Crystal record: MgTeO4 (Cmcm)

MgTeO4 was built from MgSO4 (Cmcm) by replacing S by Te.

Structure relaxed by PBEsol in the program VASP. Also run on that structure: the hybrid HSE06@PBE (GPAW) and mBJ (VASP). Relaxed separately: the machine-learned potential MACE-MPA-0.

Computing times, on virtual CPUs of a shared Intel Xeon server
Method | k-points | One run
PBEsol (VASP) | 6×6×4 | not given
mBJ (VASP) | 6×6×4 | not given
HSE06@PBE (GPAW) | 4×4×3 | 6 min on 4 CPUs
MACE-MPA-0 | n/a | under 1 s on 1 CPU
One run is the wall time to compute the 12-atom cell from scratch, at fixed geometry with those k-points, plus any analysis of its bands, orbitals and charges, which differs between methods.

Spin-orbit coupling is left out of the properties listed below, though the crystal holds Te.

data_MgTeO4
_symmetry_space_group_name_H-M 'Cmcm'
_symmetry_Int_Tables_number 63
_cell_length_a 5.666
_cell_length_b 8.704
_cell_length_c 6.453
_cell_angle_alpha 90
_cell_angle_beta 90
_cell_angle_gamma 90
loop_
_atom_site_label
_atom_site_fract_x
_atom_site_fract_y
_atom_site_fract_z
O1 0.2567 0.4798 0.25
O2 0 0.2326 0.0145
Mg1 0 0 0
Te1 0 0.3471 0.25

Mg has 6 O at 2.03 to 2.13 Å; Te has 4 O at 1.82 to 1.86 Å.

Band gap (eV): PBEsol gives 1.50, HSE06@PBE gives 3.37, mBJ gives 3.86
Formation energy (eV/atom): PBEsol gives −1.535, MACE-MPA-0 gives −1.640
Volume per atom (Å³): PBEsol gives 13.26, MACE-MPA-0 gives 13.76
Mean static permittivity: PBEsol gives 8.4
Bulk modulus (GPa): PBEsol gives 56, MACE-MPA-0 gives 53
Harmonic-mean electron mass (m_e): PBEsol gives 0.379, mBJ gives 0.641
Mean electronic permittivity: PBEsol gives 3.61
Shear modulus (GPa): PBEsol gives 33, MACE-MPA-0 gives 34

In PBEsol the gap is direct; the valence edge is mainly O p; the conduction edge is mainly O p and O s. In GPAW, PBEsol gives a band gap of 1.66 eV.

At 0 K, PBEsol finds no imaginary vibration at the zone centre.